Relaxed structures: MgCo2S4

In MgCo2S4, one S atom in 16 was replaced by P, As or I. All runs used one cell of 28 atoms, in which the atoms and the lattice relaxed.

MgCo2S4 (Fd-3m), relaxed in PBEsol (VASP):
{"group": "Fd-3m", "origin": 2, "cell": {"a": 9.664}, "sites": [["Co", "16c", 0, 0, 0], ["Mg", "8b", 0.125, 0.125, 0.625], ["S", "32e", 0.019, 0.019, 0.231]]}

P substituting for S in MgCo2S4 (Fd-3m), 1 in 16, spin-polarized, relaxed in PBEsol (VASP):
28
Lattice="0 4.8539 -4.8539 -0.0396 4.814 4.814 9.6854 -0.0396 -0.0396" pbc="T T T"
S 5.862 3.82 -3.836
Co 3.63 3.636 -3.651
S 3.449 3.446 -1.408
S 6.247 6.238 -1.416
Co 8.47 6.006 -1.261
Co 3.63 1.203 -1.218
Co 1.198 3.614 -1.24
S 8.657 3.704 -1.15
S 1.006 5.844 -1.059
S 5.862 1.018 -1.034
Mg 0.008 0.013 0.013
Mg 4.848 4.834 -0.02
S 3.814 1.016 1.016
S 1.006 3.795 0.99
S 8.646 5.808 0.955
Co 6.052 1.201 1.201
Co 8.47 3.593 1.152
Co 1.19 6.028 1.174
S 1.362 8.261 1.349
S 8.29 1.375 1.375
S 6.247 3.438 1.384
S 3.423 6.212 1.358
Mg 7.197 7.169 2.315
Mg 2.372 2.388 2.388
P 8.194 3.327 3.327
S 1.362 6.202 3.407
Co 6.029 3.61 3.61
S 3.718 3.787 3.787

As substituting for S in MgCo2S4 (Fd-3m), 1 in 16, spin-polarized, relaxed in PBEsol (VASP):
28
Lattice="0 4.8627 -4.8627 -0.0479 4.8222 4.8222 9.7192 -0.0479 -0.0479" pbc="T T T"
S 5.869 3.825 -3.849
Co 3.639 3.633 -3.663
S 3.457 3.443 -1.42
S 6.258 6.247 -1.418
Co 1.201 3.604 -1.259
Co 8.487 5.963 -1.272
Co 3.639 1.2 -1.23
S 8.686 3.674 -1.188
S 0.993 5.833 -1.078
S 5.869 1.014 -1.038
Mg 4.862 4.83 -0.032
Mg 0.109 0.133 0.133
S 8.675 5.798 0.935
S 3.815 1.012 1.012
S 0.993 3.785 0.971
Co 8.487 3.591 1.1
Co 6.058 1.201 1.201
Co 1.188 6.022 1.16
S 3.431 6.211 1.348
S 1.373 8.253 1.346
S 8.289 1.386 1.386
S 6.258 3.445 1.384
Mg 7.2 7.153 2.29
Mg 2.37 2.392 2.392
As 8.293 3.409 3.409
S 1.373 6.209 3.39
Co 6.002 3.616 3.616
S 3.714 3.79 3.79

I substituting for S in MgCo2S4 (Fd-3m), 1 in 16, spin-polarized, relaxed in PBEsol (VASP):
28
Lattice="0 4.8638 -4.8638 -0.0128 4.8545 4.8545 9.6947 -0.0129 -0.0129" pbc="T T T"
S 5.812 3.845 -3.818
S 3.399 3.417 -1.447
S 6.213 6.274 -1.399
Co 1.178 3.55 -1.314
Co 8.46 5.979 -1.267
S 1.006 5.79 -1.164
S 8.602 3.747 -1.116
S 5.812 1.046 -1.019
Mg 4.838 4.806 -0.057
Mg 0.7 0.689 0.689
S 1.006 3.7 0.926
S 8.661 5.802 0.938
S 3.683 1.016 1.016
Co 8.46 3.597 1.116
Co 1.19 5.976 1.112
Co 5.986 1.216 1.216
Co 3.573 8.464 1.189
S 3.443 6.213 1.349
S 1.351 8.211 1.322
S 8.225 1.379 1.379
S 6.213 3.465 1.411
Mg 7.206 7.191 2.327
Mg 2.427 2.485 2.485
S 1.351 6.185 3.347
Co 3.573 6.052 3.6
Co 5.982 3.669 3.669
I 8.542 3.682 3.682
S 3.793 3.833 3.833
